Computed properties of In4ScSbAs5N (P3m1)

This crystal was derived from In4GaAlN6 (P3m1; itself made from InN by substitution) by replacing Ga by Sc, then replacing 83.3% of the N by As in an ordered pattern, then replacing Al by Sb.

Structure relaxed by PBEsol in a DFT program. Relaxed separately: the machine-learned potential PET-OMat-S and r2SCAN.

Computing times, on virtual CPUs of a shared Intel Xeon (Granite Rapids) server
Method | k-points | One run
PBEsol | 10×10×2 | 2.9 min on 2 CPUs
r2SCAN | 10×10×2 | 2.7 min on 1 CPU
HSE06 | 6×6×1 | 6.1 min on 2 CPUs
PET-OMat-S | n/a | under 1 s on 1 CPU
One run is the wall time to compute the 12-atom cell from scratch, at fixed geometry with those k-points, plus any analysis of its bands, orbitals and charges, which differs between methods.

A machine-learned potential finds that this structure, once disturbed, distorts and gains at least 33 meV per atom. The density of states is a broadened average over interpolated bands, and can be 20% or more from the value at the Fermi level itself.

The crystal is trigonal (P3m1). Its primitive cell in extended XYZ format, in Å:
12
Lattice="4.346 0 0 -2.173 3.7637 0 0 0 19.6898" pbc="T T T"
As 2.173 1.255 6.007
As 0 2.509 2.464
As 0 2.509 9.505
As 2.173 1.255 18.832
As 0 2.509 15.335
N 2.173 1.255 12.257
Sb 2.173 1.255 10.229
Sc 0 2.509 19.504
In 2.173 1.255 3.327
In 0 2.509 6.804
In 2.173 1.255 16.179
In 0 2.509 12.662

Property | PBEsol | PET-OMat-S | r2SCAN
Formation energy (eV/atom) | −0.044 | −0.088 | −0.198
Volume per atom (Å³) | 26.84 | 28.10 | 27.23
Bulk modulus (GPa) | n/a | 46 | n/a
Density of states within 0.4 eV of E_F (states/eV per atom) | 0.18 | n/a | 0.15

It has no band gap in PBEsol.

At 0 K, PET-OMat-S finds it unstable, with imaginary vibration in a supercell of 48 atoms (down to 121i cm⁻¹).